Relaxed structures: NbNi3

A uniaxial stress strained NbNi3 along [001]. Positive strain is tensile. The atoms and the rest of the lattice relaxed, so that the only stress is the imposed one.

NbNi3 (I4/mmm), -2% uniaxial strain along [001], relaxed in r2SCAN (VASP):
{"group": "I4/mmm", "cell": {"a": 3.631, "c": 7.27}, "sites": [["Nb", "2a", 0, 0, 0], ["Ni", "2b", 0, 0, 0.5], ["Ni", "4d", 0, 0.5, 0.25]]}

NbNi3 (I4/mmm), -2% uniaxial strain along [001], relaxed in PBEsol (VASP):
{"group": "I4/mmm", "cell": {"a": 3.615, "c": 7.238}, "sites": [["Nb", "2a", 0, 0, 0], ["Ni", "2b", 0, 0, 0.5], ["Ni", "4d", 0, 0.5, 0.25]]}

NbNi3 (I4/mmm), -1% uniaxial strain along [001], relaxed in r2SCAN (VASP):
{"group": "I4/mmm", "cell": {"a": 3.618, "c": 7.344}, "sites": [["Nb", "2a", 0, 0, 0], ["Ni", "2b", 0, 0, 0.5], ["Ni", "4d", 0, 0.5, 0.25]]}

NbNi3 (I4/mmm), -1% uniaxial strain along [001], relaxed in PBEsol (VASP):
{"group": "I4/mmm", "cell": {"a": 3.601, "c": 7.312}, "sites": [["Nb", "2a", 0, 0, 0], ["Ni", "2b", 0, 0, 0.5], ["Ni", "4d", 0, 0.5, 0.25]]}

NbNi3 (I4/mmm), +1% uniaxial strain along [001], relaxed in r2SCAN (VASP):
{"group": "I4/mmm", "cell": {"a": 3.593, "c": 7.492}, "sites": [["Nb", "2a", 0, 0, 0], ["Ni", "2b", 0, 0, 0.5], ["Ni", "4d", 0, 0.5, 0.25]]}

NbNi3 (I4/mmm), +1% uniaxial strain along [001], relaxed in PBEsol (VASP):
{"group": "I4/mmm", "cell": {"a": 3.577, "c": 7.459}, "sites": [["Nb", "2a", 0, 0, 0], ["Ni", "2b", 0, 0, 0.5], ["Ni", "4d", 0, 0.5, 0.25]]}

NbNi3 (I4/mmm), +2% uniaxial strain along [001], relaxed in r2SCAN (VASP):
{"group": "I4/mmm", "cell": {"a": 3.582, "c": 7.566}, "sites": [["Nb", "2a", 0, 0, 0], ["Ni", "2b", 0, 0, 0.5], ["Ni", "4d", 0, 0.5, 0.25]]}

NbNi3 (I4/mmm), +2% uniaxial strain along [001], relaxed in PBEsol (VASP):
{"group": "I4/mmm", "cell": {"a": 3.566, "c": 7.533}, "sites": [["Nb", "2a", 0, 0, 0], ["Ni", "2b", 0, 0, 0.5], ["Ni", "4d", 0, 0.5, 0.25]]}

NbNi3 (I4/mmm), +2% uniaxial strain along [001], other dimensions held, relaxed in r2SCAN (VASP):
{"group": "I4/mmm", "cell": {"a": 3.605, "c": 7.566}, "sites": [["Nb", "2a", 0, 0, 0], ["Ni", "2b", 0, 0, 0.5], ["Ni", "4d", 0, 0.5, 0.25]]}

NbNi3 (I4/mmm), +2% uniaxial strain along [001], other dimensions held, relaxed in PBEsol (VASP):
{"group": "I4/mmm", "cell": {"a": 3.589, "c": 7.533}, "sites": [["Nb", "2a", 0, 0, 0], ["Ni", "2b", 0, 0, 0.5], ["Ni", "4d", 0, 0.5, 0.25]]}
